Relaxed structures: Nb2WMo

In Nb2WMo, every W atom was replaced by Al or V. Each began in the structure of Nb2WMo, and the atoms and the lattice relaxed within its symmetry.

Nb2WMo (P4/mmm), relaxed in mBEEF (VASP):
{"group": "P4/mmm", "cell": {"a": 3.194, "c": 6.409}, "sites": [["Mo", "1d", 0.5, 0.5, 0.5], ["Nb", "2g", 0, 0, 0.2506], ["W", "1c", 0.5, 0.5, 0]]}

Nb2AlMo (P4/mmm), relaxed in LDA (GPAW):
{"group": "P4/mmm", "cell": {"a": 3.267, "c": 6.028}, "sites": [["Al", "1c", 0.5, 0.5, 0], ["Mo", "1d", 0.5, 0.5, 0.5], ["Nb", "2g", 0, 0, 0.2585]]}

Nb2AlMo (P4/mmm), relaxed in mBEEF (VASP):
{"group": "P4/mmm", "cell": {"a": 3.31, "c": 6.033}, "sites": [["Al", "1c", 0.5, 0.5, 0], ["Mo", "1d", 0.5, 0.5, 0.5], ["Nb", "2g", 0, 0, 0.2578]]}

Nb2VMo (P4/mmm), relaxed in mBEEF (VASP):
{"group": "P4/mmm", "cell": {"a": 3.168, "c": 6.327}, "sites": [["Mo", "1d", 0.5, 0.5, 0.5], ["Nb", "2g", 0, 0, 0.2488], ["V", "1c", 0.5, 0.5, 0]]}
